Relaxed structures: YAl3N4

Biaxial strain was applied to YAl3N4 in the (001) plane. Positive strain is tensile. Indices refer to the conventional cell of the ordered crystal (Cmmm). On the cubic axes of the simpler crystal in which Al and Y aren't told apart, (001) is of the type {110}. The atoms and the rest of the lattice relaxed, so that the only stress is the imposed one.

YAl3N4 (Cmmm), -1.5% biaxial strain in the (001) plane, relaxed in PBE (VASP):
{"group": "Cmmm", "cell": {"a": 6.048, "b": 8.443, "c": 3.104}, "sites": [["Al", "2c", 0, 0.5, 0.5], ["Al", "4e", 0.25, 0.25, 0], ["N", "4g", 0.2259, 0.5, 0], ["N", "4j", 0, 0.2661, 0.5], ["Y", "2d", 0, 0, 0.5]]}

YAl3N4 (Cmmm), +1.5% biaxial strain in the (001) plane, relaxed in PBE (VASP):
{"group": "Cmmm", "cell": {"a": 6.233, "b": 8.7, "c": 3.061}, "sites": [["Al", "2c", 0, 0.5, 0.5], ["Al", "4e", 0.25, 0.25, 0], ["N", "4g", 0.2246, 0.5, 0], ["N", "4j", 0, 0.2643, 0.5], ["Y", "2d", 0, 0, 0.5]]}

YAl3N4 (Cmmm), +3% biaxial strain in the (001) plane, relaxed in PBE (VASP):
{"group": "Cmmm", "cell": {"a": 6.325, "b": 8.828, "c": 3.043}, "sites": [["Al", "2c", 0, 0.5, 0.5], ["Al", "4e", 0.25, 0.25, 0], ["N", "4g", 0.2239, 0.5, 0], ["N", "4j", 0, 0.2634, 0.5], ["Y", "2d", 0, 0, 0.5]]}

YAl3N4 (Cmmm), +3% biaxial strain in the (001) plane, other dimensions held, relaxed in PBE (VASP):
{"group": "Cmmm", "cell": {"a": 6.325, "b": 8.828, "c": 3.081}, "sites": [["Al", "2c", 0, 0.5, 0.5], ["Al", "4e", 0.25, 0.25, 0], ["N", "4g", 0.2248, 0.5, 0], ["N", "4j", 0, 0.2639, 0.5], ["Y", "2d", 0, 0, 0.5]]}
